Relaxed structures: NbW5Mo2

One point defect at a time was put into NbW5Mo2: Nb-on-W antisite (next to 2 Nb and 6 W); H interstitial. The perfect cell has 24 atoms. Its lattice was held, and the atoms relaxed.

A neutral Nb-on-W antisite (next to 2 Nb and 6 W) in NbW5Mo2 (C2/m), 24-atom cell, relaxed in r2SCAN:
{"group": "C2/m", "cell": {"a": 6.351, "b": 18.001, "c": 6.923, "beta": 103.29}, "sites": [["Mo", "4h", 0, 0.25, 0.5], ["Mo", "8j", 0.1666, 0.2504, 0.1664], ["Nb", "2c", 0, 0, 0.5], ["Nb", "2d", 0, 0.5, 0.5], ["Nb", "4i", 0.1669, 0, 0.1651], ["W", "4i", 0.1649, 0.5, 0.1639], ["W", "8j", 0.0823, 0.373, 0.8332], ["W", "8j", 0.0845, 0.1272, 0.8336], ["W", "8j", 0.25, 0.3724, 0.5001]]}

A neutral Nb-on-W antisite (next to 2 Nb and 6 W) in NbW5Mo2 (C2/m), 24-atom cell, relaxed in PBEsol:
{"group": "C2/m", "cell": {"a": 6.316, "b": 17.897, "c": 6.886, "beta": 103.29}, "sites": [["Mo", "4h", 0, 0.2501, 0.5], ["Mo", "8j", 0.1666, 0.2504, 0.1664], ["Nb", "2c", 0, 0, 0.5], ["Nb", "2d", 0, 0.5, 0.5], ["Nb", "4i", 0.1668, 0, 0.1654], ["W", "4i", 0.1652, 0.5, 0.1642], ["W", "8j", 0.0825, 0.3731, 0.8332], ["W", "8j", 0.0843, 0.1272, 0.8336], ["W", "8j", 0.25, 0.1274, 0.5]]}

A neutral H interstitial in NbW5Mo2 (C2/m), 24-atom cell, relaxed in r2SCAN:
25
Lattice="3.6685 0 5.1849 -6.4194 0 2.592 1.8343 -9.0005 2.5924" pbc="T T T"
H -0.458 -1.203 1.296
Mo -0.914 -4.505 2.593
W -2.746 -6.716 3.894
W -0.003 -6.718 3.882
W 2.755 -6.718 3.895
W -5.448 -2.31 3.895
W -2.745 -2.277 3.886
W 0.003 -2.284 3.903
W -1.834 -8.997 5.185
Nb 0.908 -8.966 5.217
Mo -4.579 -4.502 5.188
Mo -1.834 -4.509 5.185
Mo 0.911 -4.502 5.181
Mo 3.665 -4.505 5.185
W -0.921 -6.716 6.475
W 1.839 -6.709 6.491
W -3.671 -2.284 6.466
W -0.923 -2.277 6.483
W 1.78 -2.31 6.474
W -2.744 -8.988 7.779
Nb 0 -8.992 7.777
W 2.745 -8.988 7.775
Mo 0 -4.497 7.777
W -1.838 -6.709 9.063
Nb -0.908 -8.966 10.337

A neutral H interstitial in NbW5Mo2 (C2/m), 24-atom cell, relaxed in PBEsol:
25
Lattice="3.6479 0 5.1561 -6.3848 0 2.5788 1.8239 -8.9484 2.5781" pbc="T T T"
H -0.456 -1.19 1.289
Mo -0.908 -4.48 2.579
W -2.732 -6.677 3.872
W -0.004 -6.679 3.862
W 2.739 -6.679 3.873
W -5.417 -2.3 3.874
W -2.728 -2.264 3.867
W 0.002 -2.271 3.88
W -1.825 -8.946 5.157
Nb 0.902 -8.912 5.192
Mo -4.555 -4.478 5.161
Mo -1.825 -4.482 5.157
Mo 0.905 -4.478 5.152
Mo 3.644 -4.48 5.156
W -0.917 -6.677 6.441
W -3.652 -2.271 6.433
W -0.921 -2.264 6.447
W 1.767 -2.3 6.439
W 1.828 -6.669 6.455
W -2.731 -8.937 7.736
Nb -0.001 -8.94 7.735
W 2.73 -8.937 7.733
Mo -0.001 -4.471 7.735
W -1.829 -6.669 9.015
Nb -0.903 -8.912 10.278
